Relaxed structures: InBi

The amount of Sn in InBi was varied, by putting it in place of one Bi atom in cells of 32, 16 and 8 atoms. In each cell the atoms and the lattice relaxed.

Sn substituting for Bi in InBi (P4/nmm), 6.25% Sn, relaxed in PBEsol (Quantum ESPRESSO):
{"group": "I4mm", "cell": {"a": 13.801, "c": 9.733}, "sites": [["Bi", "2a", 0, 0, 0.5745], ["Bi", "4b", 0, 0.5, 0.0733], ["Bi", "8c", 0.2495, 0.2495, 0.5759], ["Bi", "8d", 0, 0.2492, 0.673], ["Bi", "8d", 0, 0.2494, 0.1706], ["In", "8c", 0.1205, 0.1205, 0.8822], ["In", "8c", 0.1248, 0.1248, 0.3726], ["In", "16e", 0.1253, 0.3739, 0.873], ["Sn", "2a", 0, 0, 0.0972]]}

Sn substituting for Bi in InBi (P4/nmm), 12.5% Sn, relaxed in PBEsol (Quantum ESPRESSO):
{"group": "I4mm", "cell": {"a": 9.749, "c": 9.67}, "sites": [["Bi", "2a", 0, 0, 0.3029], ["Bi", "4b", 0, 0.5, 0.2958], ["Bi", "8c", 0.2498, 0.2498, 0.7081], ["In", "8d", 0, 0.2414, 0.9954], ["In", "8d", 0, 0.2529, 0.5037], ["Sn", "2a", 0, 0, 0.777]]}

Sn substituting for Bi in InBi (P4/nmm), 25% Sn, relaxed in PBEsol (Quantum ESPRESSO):
{"group": "I4mm", "cell": {"a": 6.897, "c": 9.487}, "sites": [["Bi", "2a", 0, 0, 0.5515], ["Bi", "4b", 0, 0.5, 0.4673], ["In", "8c", 0.2391, 0.2391, 0.2492], ["Sn", "2a", 0, 0, 0.0172]]}
